Trigonal HfPd4Al3 from first principles

The starting structure is a calculated one from the Alexandria database (agm005966369).

Method
Structure relaxed by r2SCAN in our DFT code. Also run on that structure: the hybrid HSE06 (our DFT code). Relaxed separately: PBEsol (our DFT code).

Computing times, on virtual CPUs of a shared AMD EPYC server
Method | k-points | One run
r2SCAN (our DFT code) | 10×10×10 | 79 s on 1 CPU
r2SCAN (VASP) | 10×10×10 | not given
PBEsol (our DFT code) | 10×10×10 | 56 s on 1 CPU
HSE06 (our DFT code) | 10×10×10 | 43 s on 16 CPUs
One run is the wall time to compute the 8-atom cell from scratch, at fixed geometry with those k-points, plus any analysis of its bands, orbitals and charges, which differs between methods.

HSE06 tends to make a metal's bands too wide and its moments too large, so a GGA is often nearer to measurement. The density of states is a broadened average over interpolated bands, and can be 20% or more from the value at the Fermi level itself.

Structure
The crystal is trigonal (R-3m). Its primitive cell in JSON:
{"lattice_angstrom": [[2.2071, 3.8229, 0.0], [-2.2071, 3.8229, 0.0], [0.0, -2.5486, 7.2497]], "species": ["Al", "Al", "Al", "Pd", "Pd", "Pd", "Pd", "Hf"], "fractional": [[0.5, 0.5, 0.5], [0.2492, 0.2492, 0.7475], [0.7508, 0.7508, 0.2525], [0.1275, 0.1275, 0.3826], [0.8725, 0.8725, 0.6174], [0.3817, 0.3817, 0.145], [0.6183, 0.6183, 0.855], [0.0, 0.0, 0.0]]}

Properties
Formation energy (eV/atom): r2SCAN gives −0.831, PBEsol gives −0.828
Volume per atom (Å³): r2SCAN gives 15.29, PBEsol gives 15.11
Bulk modulus (GPa): PBEsol gives 169
Density of states at E_F (states/eV per atom): r2SCAN gives 0.44, HSE06 gives 0.37, PBEsol gives 0.47
Shear modulus (GPa): PBEsol gives 34
Debye temperature from elasticity (K): PBEsol gives 260

It has no band gap in r2SCAN. It has none in HSE06 either.

Stability
At 0 K, PBEsol finds no imaginary vibration at the zone centre, though the machine-learned potential PET-OMAD-S finds it unstable, with imaginary vibration in a supercell of 32 atoms (down to 29i cm⁻¹).